Relaxed structures: LaHgAsO

In LaHgAsO, every As atom was replaced by P, Sb or Bi. Each began in the structure of LaHgAsO, and the atoms and the lattice relaxed within its symmetry.

LaHgAsO (P4/nmm), relaxed in r2SCAN (our DFT code):
{"group": "P4/nmm", "origin": 2, "cell": {"a": 4.25, "c": 9.236}, "sites": [["As", "2c", 0.25, 0.25, 0.1975], ["Hg", "2a", 0.25, 0.75, 0], ["La", "2c", 0.25, 0.25, 0.6247], ["O", "2b", 0.25, 0.75, 0.5]]}

LaHgAsO (P4/nmm), relaxed in SCAN+rVV10 (VASP):
{"group": "P4/nmm", "origin": 2, "cell": {"a": 4.237, "c": 9.044}, "sites": [["As", "2c", 0.25, 0.25, 0.198], ["Hg", "2a", 0.25, 0.75, 0], ["La", "2c", 0.25, 0.25, 0.6266], ["O", "2b", 0.25, 0.75, 0.5]]}

LaHgPO (P4/nmm), unstable to distortion according to a learned potential, relaxed in PBEsol (our DFT code):
{"group": "P4/nmm", "origin": 2, "cell": {"a": 4.165, "c": 8.819}, "sites": [["Hg", "2a", 0.25, 0.75, 0], ["La", "2c", 0.25, 0.25, 0.632], ["O", "2b", 0.25, 0.75, 0.5], ["P", "2c", 0.25, 0.25, 0.1955]]}

LaHgPO (P4/nmm), unstable to distortion according to a learned potential, relaxed in SCAN+rVV10 (VASP):
{"group": "P4/nmm", "origin": 2, "cell": {"a": 4.186, "c": 8.914}, "sites": [["Hg", "2a", 0.25, 0.75, 0], ["La", "2c", 0.25, 0.25, 0.6309], ["O", "2b", 0.25, 0.75, 0.5], ["P", "2c", 0.25, 0.25, 0.1926]]}

LaHgPO (P4/nmm), unstable to distortion according to a learned potential, relaxed in HSE06 (our DFT code):
{"group": "P4/nmm", "origin": 2, "cell": {"a": 4.194, "c": 9.05}, "sites": [["Hg", "2a", 0.25, 0.75, 0], ["La", "2c", 0.25, 0.25, 0.6282], ["O", "2b", 0.25, 0.75, 0.5], ["P", "2c", 0.25, 0.25, 0.1899]]}

LaHgPO (P4/nmm), unstable to distortion according to a learned potential, relaxed in LDA (CP2K):
{"group": "P4/nmm", "origin": 2, "cell": {"a": 4.147, "c": 8.753}, "sites": [["Hg", "2a", 0.25, 0.75, 0], ["La", "2c", 0.25, 0.25, 0.6337], ["O", "2b", 0.25, 0.75, 0.5], ["P", "2c", 0.25, 0.25, 0.1965]]}

LaHgSbO (P4/nmm), unstable to distortion according to a learned potential, relaxed in PBEsol (our DFT code):
{"group": "P4/nmm", "origin": 2, "cell": {"a": 4.322, "c": 9.53}, "sites": [["Hg", "2a", 0.25, 0.75, 0], ["La", "2c", 0.25, 0.25, 0.6145], ["O", "2b", 0.25, 0.75, 0.5], ["Sb", "2c", 0.25, 0.25, 0.2045]]}

LaHgSbO (P4/nmm), unstable to distortion according to a learned potential, relaxed in SCAN+rVV10 (VASP):
{"group": "P4/nmm", "origin": 2, "cell": {"a": 4.357, "c": 9.539}, "sites": [["Hg", "2a", 0.25, 0.75, 0], ["La", "2c", 0.25, 0.25, 0.6139], ["O", "2b", 0.25, 0.75, 0.5], ["Sb", "2c", 0.25, 0.25, 0.1993]]}

LaHgSbO (P4/nmm), unstable to distortion according to a learned potential, relaxed in HSE06 (our DFT code):
{"group": "P4/nmm", "origin": 2, "cell": {"a": 4.35, "c": 9.78}, "sites": [["Hg", "2a", 0.25, 0.75, 0], ["La", "2c", 0.25, 0.25, 0.6114], ["O", "2b", 0.25, 0.75, 0.5], ["Sb", "2c", 0.25, 0.25, 0.1995]]}

LaHgSbO (P4/nmm), unstable to distortion according to a learned potential, relaxed in LDA (CP2K):
{"group": "P4/nmm", "origin": 2, "cell": {"a": 4.299, "c": 9.479}, "sites": [["Hg", "2a", 0.25, 0.75, 0], ["La", "2c", 0.25, 0.25, 0.616], ["O", "2b", 0.25, 0.75, 0.5], ["Sb", "2c", 0.25, 0.25, 0.2052]]}

LaHgBiO (P4/nmm), unstable to distortion according to a learned potential, relaxed in PBEsol (our DFT code):
{"group": "P4/nmm", "origin": 2, "cell": {"a": 4.344, "c": 9.883}, "sites": [["Bi", "2c", 0.25, 0.25, 0.208], ["Hg", "2a", 0.25, 0.75, 0], ["La", "2c", 0.25, 0.25, 0.6095], ["O", "2b", 0.25, 0.75, 0.5]]}

LaHgBiO (P4/nmm), unstable to distortion according to a learned potential, relaxed in SCAN+rVV10 (VASP):
{"group": "P4/nmm", "origin": 2, "cell": {"a": 4.388, "c": 9.759}, "sites": [["Bi", "2c", 0.25, 0.25, 0.2056], ["Hg", "2a", 0.25, 0.75, 0], ["La", "2c", 0.25, 0.25, 0.6096], ["O", "2b", 0.25, 0.75, 0.5]]}

LaHgBiO (P4/nmm), unstable to distortion according to a learned potential, relaxed in HSE06 (our DFT code):
{"group": "P4/nmm", "origin": 2, "cell": {"a": 4.386, "c": 10.012}, "sites": [["Bi", "2c", 0.25, 0.25, 0.2038], ["Hg", "2a", 0.25, 0.75, 0], ["La", "2c", 0.25, 0.25, 0.6075], ["O", "2b", 0.25, 0.75, 0.5]]}

LaHgBiO (P4/nmm), unstable to distortion according to a learned potential, relaxed in LDA (CP2K):
{"group": "P4/nmm", "origin": 2, "cell": {"a": 4.316, "c": 9.819}, "sites": [["Bi", "2c", 0.25, 0.25, 0.2084], ["Hg", "2a", 0.25, 0.75, 0], ["La", "2c", 0.25, 0.25, 0.6113], ["O", "2b", 0.25, 0.75, 0.5]]}

LaHgSbO (P4/nmm), held on the lattice of LaHgAsO, relaxed in r2SCAN (our DFT code):
{"group": "P4/nmm", "origin": 2, "cell": {"a": 4.25, "c": 9.23}, "sites": [["Hg", "2a", 0.25, 0.75, 0], ["La", "2c", 0.25, 0.25, 0.6211], ["O", "2b", 0.25, 0.75, 0.5], ["Sb", "2c", 0.25, 0.25, 0.2084]]}

LaHgSbO (P4/nmm), held on the lattice of LaHgAsO, relaxed in PBEsol (our DFT code):
{"group": "P4/nmm", "origin": 2, "cell": {"a": 4.215, "c": 8.983}, "sites": [["Hg", "2a", 0.25, 0.75, 0], ["La", "2c", 0.25, 0.25, 0.6241], ["O", "2b", 0.25, 0.75, 0.5], ["Sb", "2c", 0.25, 0.25, 0.2134]]}

LaHgSbO (P4/nmm), held on the lattice of LaHgAsO, relaxed in SCAN+rVV10 (VASP):
{"group": "P4/nmm", "origin": 2, "cell": {"a": 4.238, "c": 9.031}, "sites": [["Hg", "2a", 0.25, 0.75, 0], ["La", "2c", 0.25, 0.25, 0.6232], ["O", "2b", 0.25, 0.75, 0.5], ["Sb", "2c", 0.25, 0.25, 0.2085]]}

LaHgSbO (P4/nmm), held on the lattice of LaHgAsO, relaxed in HSE06 (our DFT code):
{"group": "P4/nmm", "origin": 2, "cell": {"a": 4.243, "c": 9.232}, "sites": [["Hg", "2a", 0.25, 0.75, 0], ["La", "2c", 0.25, 0.25, 0.6198], ["O", "2b", 0.25, 0.75, 0.5], ["Sb", "2c", 0.25, 0.25, 0.2079]]}

LaHgSbO (P4/nmm), held on the lattice of LaHgAsO, relaxed in LDA (CP2K):
{"group": "P4/nmm", "origin": 2, "cell": {"a": 4.194, "c": 8.912}, "sites": [["Hg", "2a", 0.25, 0.75, 0], ["La", "2c", 0.25, 0.25, 0.6258], ["O", "2b", 0.25, 0.75, 0.5], ["Sb", "2c", 0.25, 0.25, 0.2142]]}
